Relaxed structures: Bi

In pure Bi, every Bi atom was replaced by In, Sn or Sb. Each began in the structure of Bi, and the atoms and the lattice relaxed within its symmetry.

Bi (P4/nmm), unstable to distortion according to a learned potential, relaxed in optB88-vdW (VASP):
{"group": "P4/nmm", "origin": 2, "cell": {"a": 4.63, "c": 3.264}, "sites": [["Bi", "2c", 0.25, 0.25, 0.4849]]}

In (I4/mmm), relaxed in PBE (GPAW) (doubtful):
{"group": "I4/mmm", "cell": {"a": 3.967, "c": 3.456}, "sites": [["In", "2a", 0, 0, 0]]}

In (I4/mmm), relaxed in optB88-vdW (VASP):
{"group": "I4/mmm", "cell": {"a": 3.984, "c": 3.487}, "sites": [["In", "2a", 0, 0, 0]]}

Sn (Pm-3m), unstable to distortion according to a learned potential, relaxed in PBE (GPAW):
{"group": "Pm-3m", "cell": {"a": 3.079}, "sites": [["Sn", "1a", 0, 0, 0]]}

Sn (started in Pm-3m), unstable to distortion according to a learned potential, relaxed in optB88-vdW (VASP):
{"group": "P4/mmm", "cell": {"a": 3.091, "c": 3.081}, "sites": [["Sn", "1b", 0, 0, 0.5]]}

Sb (Pm-3m), unstable to distortion according to a learned potential, relaxed in PBE (GPAW):
{"group": "Pm-3m", "cell": {"a": 3.102}, "sites": [["Sb", "1b", 0.5, 0.5, 0.5]]}

Sb (started in Pm-3m), unstable to distortion according to a learned potential, relaxed in optB88-vdW (VASP):
{"group": "P4/mmm", "cell": {"a": 3.127, "c": 3.111}, "sites": [["Sb", "1b", 0, 0, 0.5]]}
